Relaxed structures: AlPd

A uniaxial stress strained AlPd along [110]. Positive strain is tensile. The atoms and the rest of the lattice relaxed, so that the only stress is the imposed one.

AlPd (Pm-3m), -1.6% uniaxial strain along [110], relaxed in PBEsol (VASP):
{"group": "Cmmm", "cell": {"a": 4.234, "b": 4.293, "c": 3.088}, "sites": [["Al", "2a", 0, 0, 0], ["Pd", "2c", 0, 0.5, 0.5]]}

AlPd (Pm-3m), -0.8% uniaxial strain along [110], relaxed in PBEsol (VASP):
{"group": "Cmmm", "cell": {"a": 4.268, "b": 4.297, "c": 3.067}, "sites": [["Al", "2a", 0, 0, 0], ["Pd", "2c", 0, 0.5, 0.5]]}

AlPd (Pm-3m), +0.8% uniaxial strain along [110], relaxed in PBEsol (VASP):
{"group": "Cmmm", "cell": {"a": 4.306, "b": 4.337, "c": 3.024}, "sites": [["Al", "2a", 0, 0, 0], ["Pd", "2c", 0, 0.5, 0.5]]}

AlPd (Pm-3m), +1.6% uniaxial strain along [110], relaxed in PBEsol (VASP):
{"group": "Cmmm", "cell": {"a": 4.305, "b": 4.371, "c": 3.009}, "sites": [["Al", "2a", 0, 0, 0], ["Pd", "2c", 0, 0.5, 0.5]]}

AlPd (Pm-3m), +1.6% uniaxial strain along [110], other dimensions held, relaxed in PBEsol (VASP):
{"group": "Cmmm", "cell": {"a": 4.303, "b": 4.371, "c": 3.042}, "sites": [["Al", "2a", 0, 0, 0], ["Pd", "2c", 0, 0.5, 0.5]]}
